Relaxed structures: CH3N3O2Se

Biaxial strain was applied to CH3N3O2Se in the (010) plane. Positive strain is tensile. The atoms and the rest of the lattice relaxed, so that the only stress is the imposed one.

CH3N3O2Se (P-1), -0.8% biaxial strain in the (010) plane, relaxed in HSE06+D3 (VASP):
{"group": "P-1", "cell": {"a": 5.762, "b": 6.083, "c": 7.779, "alpha": 69.82, "beta": 70.19, "gamma": 88.12}, "sites": [["C", "2i", 0.223, 0.1559, 0.6187], ["H", "2i", 0.0961, 0.1863, 0.5379], ["H", "2i", 0.1946, 0.9795, 0.7271], ["H", "2i", 0.4156, 0.2087, 0.5235], ["N", "2i", 0.3374, 0.1418, 0.1732], ["N", "2i", 0.3648, 0.2433, 0.015], ["N", "2i", 0.414, 0.3586, 0.8402], ["O", "2i", 0.1038, 0.7261, 0.0509], ["O", "2i", 0.1717, 0.6324, 0.6097], ["Se", "2i", 0.1443, 0.3662, 0.7586]]}

CH3N3O2Se (P-1), -0.8% biaxial strain in the (010) plane, relaxed in rVV10 (our DFT code):
{"group": "P-1", "cell": {"a": 5.735, "b": 6.106, "c": 7.491, "alpha": 108.6, "beta": 108.64, "gamma": 90.64}, "sites": [["C", "2i", 0.2257, 0.1561, 0.3911], ["H", "2i", 0.1034, 0.1912, 0.4806], ["H", "2i", 0.1868, 0.9807, 0.2798], ["H", "2i", 0.4227, 0.2102, 0.4807], ["N", "2i", 0.3503, 0.1084, 0.817], ["N", "2i", 0.38, 0.2327, 0.9755], ["N", "2i", 0.4296, 0.3723, 0.1486], ["O", "2i", 0.1071, 0.7325, 0.9622], ["O", "2i", 0.1725, 0.6373, 0.3908], ["Se", "2i", 0.1437, 0.3687, 0.2379]]}

CH3N3O2Se (P-1), -0.8% biaxial strain in the (010) plane, relaxed in r2SCAN+D3(BJ) (our DFT code):
{"group": "P-1", "cell": {"a": 5.678, "b": 6.061, "c": 7.477, "alpha": 108.09, "beta": 108.51, "gamma": 90.41}, "sites": [["C", "2i", 0.2238, 0.1558, 0.3864], ["H", "2i", 0.0973, 0.1847, 0.4723], ["H", "2i", 0.1916, 0.9814, 0.2777], ["H", "2i", 0.4189, 0.21, 0.4798], ["N", "2i", 0.3499, 0.1147, 0.8224], ["N", "2i", 0.3763, 0.2344, 0.9786], ["N", "2i", 0.423, 0.37, 0.1499], ["O", "2i", 0.1033, 0.7294, 0.9574], ["O", "2i", 0.1717, 0.6307, 0.3863], ["Se", "2i", 0.1442, 0.3674, 0.2375]]}

CH3N3O2Se (P-1), +0.8% biaxial strain in the (010) plane, relaxed in HSE06+D3 (VASP):
{"group": "P-1", "cell": {"a": 5.856, "b": 6.037, "c": 7.905, "alpha": 68.59, "beta": 70.17, "gamma": 87.6}, "sites": [["C", "2i", 0.2234, 0.1524, 0.6226], ["H", "2i", 0.0994, 0.1813, 0.542], ["H", "2i", 0.196, 0.9739, 0.7331], ["H", "2i", 0.4132, 0.2062, 0.5286], ["N", "2i", 0.3341, 0.1494, 0.1694], ["N", "2i", 0.36, 0.2477, 0.0115], ["N", "2i", 0.4079, 0.3602, 0.8368], ["O", "2i", 0.1025, 0.7246, 0.0566], ["O", "2i", 0.1712, 0.6373, 0.6035], ["Se", "2i", 0.1432, 0.3673, 0.7556]]}

CH3N3O2Se (P-1), +0.8% biaxial strain in the (010) plane, relaxed in rVV10 (our DFT code):
{"group": "P-1", "cell": {"a": 5.827, "b": 6.055, "c": 7.611, "alpha": 109.56, "beta": 108.64, "gamma": 90.28}, "sites": [["C", "2i", 0.2256, 0.1549, 0.3883], ["H", "2i", 0.1059, 0.1902, 0.4776], ["H", "2i", 0.1877, 0.9767, 0.2769], ["H", "2i", 0.4195, 0.2104, 0.4765], ["N", "2i", 0.3466, 0.1127, 0.818], ["N", "2i", 0.375, 0.2344, 0.977], ["N", "2i", 0.4235, 0.3719, 0.1507], ["O", "2i", 0.1067, 0.7321, 0.9574], ["O", "2i", 0.1724, 0.642, 0.3935], ["Se", "2i", 0.1424, 0.3693, 0.2392]]}

CH3N3O2Se (P-1), +0.8% biaxial strain in the (010) plane, relaxed in r2SCAN+D3(BJ) (our DFT code):
{"group": "P-1", "cell": {"a": 5.77, "b": 6.013, "c": 7.597, "alpha": 70.94, "beta": 71.49, "gamma": 89.99}, "sites": [["C", "2i", 0.2239, 0.1546, 0.6166], ["H", "2i", 0.1004, 0.1836, 0.5307], ["H", "2i", 0.1925, 0.9776, 0.7255], ["H", "2i", 0.4161, 0.2101, 0.5249], ["N", "2i", 0.346, 0.1185, 0.1764], ["N", "2i", 0.371, 0.236, 0.02], ["N", "2i", 0.4165, 0.3699, 0.8484], ["O", "2i", 0.1028, 0.7289, 0.0473], ["O", "2i", 0.1711, 0.6352, 0.6112], ["Se", "2i", 0.1428, 0.3681, 0.7613]]}

CH3N3O2Se (P-1), +1.6% biaxial strain in the (010) plane, relaxed in HSE06+D3 (VASP):
{"group": "P-1", "cell": {"a": 5.903, "b": 6.012, "c": 7.968, "alpha": 68.0, "beta": 70.17, "gamma": 87.38}, "sites": [["C", "2i", 0.2237, 0.15, 0.6247], ["H", "2i", 0.1008, 0.1774, 0.5445], ["H", "2i", 0.1968, 0.9708, 0.7366], ["H", "2i", 0.4119, 0.2044, 0.5311], ["N", "2i", 0.3338, 0.1522, 0.1657], ["N", "2i", 0.3584, 0.2505, 0.0083], ["N", "2i", 0.4049, 0.3633, 0.8341], ["O", "2i", 0.1016, 0.7237, 0.0598], ["O", "2i", 0.1704, 0.6399, 0.5994], ["Se", "2i", 0.1427, 0.3683, 0.7535]]}

CH3N3O2Se (P-1), +1.6% biaxial strain in the (010) plane, relaxed in rVV10 (our DFT code):
{"group": "P-1", "cell": {"a": 5.874, "b": 6.03, "c": 7.672, "alpha": 110.1, "beta": 108.64, "gamma": 90.02}, "sites": [["C", "2i", 0.2258, 0.1537, 0.3867], ["H", "2i", 0.1076, 0.1887, 0.476], ["H", "2i", 0.1885, 0.9743, 0.2748], ["H", "2i", 0.4182, 0.2099, 0.4741], ["N", "2i", 0.3445, 0.1154, 0.8187], ["N", "2i", 0.3722, 0.2357, 0.978], ["N", "2i", 0.4202, 0.3719, 0.1521], ["O", "2i", 0.1064, 0.7315, 0.9546], ["O", "2i", 0.1722, 0.6444, 0.3958], ["Se", "2i", 0.1417, 0.3697, 0.2404]]}

CH3N3O2Se (P-1), +1.6% biaxial strain in the (010) plane, relaxed in r2SCAN+D3(BJ) (our DFT code):
{"group": "P-1", "cell": {"a": 5.816, "b": 5.991, "c": 7.657, "alpha": 70.4, "beta": 71.49, "gamma": 89.75}, "sites": [["C", "2i", 0.2237, 0.1535, 0.6181], ["H", "2i", 0.1016, 0.1823, 0.5324], ["H", "2i", 0.1929, 0.9753, 0.7276], ["H", "2i", 0.4145, 0.2096, 0.527], ["N", "2i", 0.344, 0.1211, 0.1753], ["N", "2i", 0.3684, 0.2373, 0.0188], ["N", "2i", 0.4134, 0.37, 0.8468], ["O", "2i", 0.1023, 0.7284, 0.0499], ["O", "2i", 0.1709, 0.6374, 0.6089], ["Se", "2i", 0.1422, 0.3684, 0.7601]]}

CH3N3O2Se (P-1), +1.6% biaxial strain in the (010) plane, other dimensions held, relaxed in HSE06+D3 (VASP):
{"group": "P-1", "cell": {"a": 5.902, "b": 6.073, "c": 7.967, "alpha": 68.96, "beta": 70.18, "gamma": 87.87}, "sites": [["C", "2i", 0.2182, 0.1557, 0.6223], ["H", "2i", 0.093, 0.186, 0.5441], ["H", "2i", 0.1916, 0.9777, 0.7297], ["H", "2i", 0.4059, 0.2092, 0.5275], ["N", "2i", 0.3348, 0.155, 0.1665], ["N", "2i", 0.3604, 0.248, 0.0098], ["N", "2i", 0.4083, 0.354, 0.8363], ["O", "2i", 0.1, 0.7248, 0.0557], ["O", "2i", 0.1723, 0.6353, 0.6091], ["Se", "2i", 0.1432, 0.3666, 0.7576]]}

CH3N3O2Se (P-1), +1.6% biaxial strain in the (010) plane, other dimensions held, relaxed in rVV10 (our DFT code):
{"group": "P-1", "cell": {"a": 5.874, "b": 6.091, "c": 7.672, "alpha": 109.33, "beta": 108.64, "gamma": 90.49}, "sites": [["C", "2i", 0.2237, 0.1569, 0.3875], ["H", "2i", 0.1043, 0.1918, 0.4754], ["H", "2i", 0.1867, 0.9796, 0.2781], ["H", "2i", 0.416, 0.2127, 0.4757], ["N", "2i", 0.3461, 0.1155, 0.8204], ["N", "2i", 0.3738, 0.235, 0.9781], ["N", "2i", 0.4219, 0.37, 0.1506], ["O", "2i", 0.1054, 0.7324, 0.9568], ["O", "2i", 0.1725, 0.6401, 0.3898], ["Se", "2i", 0.142, 0.369, 0.2379]]}

CH3N3O2Se (P-1), +1.6% biaxial strain in the (010) plane, other dimensions held, relaxed in r2SCAN+D3(BJ) (our DFT code):
{"group": "P-1", "cell": {"a": 5.816, "b": 6.049, "c": 7.657, "alpha": 108.82, "beta": 108.51, "gamma": 90.2}, "sites": [["C", "2i", 0.2214, 0.1564, 0.3826], ["H", "2i", 0.0979, 0.1851, 0.4669], ["H", "2i", 0.1909, 0.9803, 0.2755], ["H", "2i", 0.4119, 0.212, 0.4744], ["N", "2i", 0.3458, 0.1214, 0.8264], ["N", "2i", 0.3701, 0.2366, 0.9815], ["N", "2i", 0.4152, 0.368, 0.1519], ["O", "2i", 0.1013, 0.7289, 0.9524], ["O", "2i", 0.1714, 0.6333, 0.3853], ["Se", "2i", 0.1425, 0.3678, 0.2375]]}
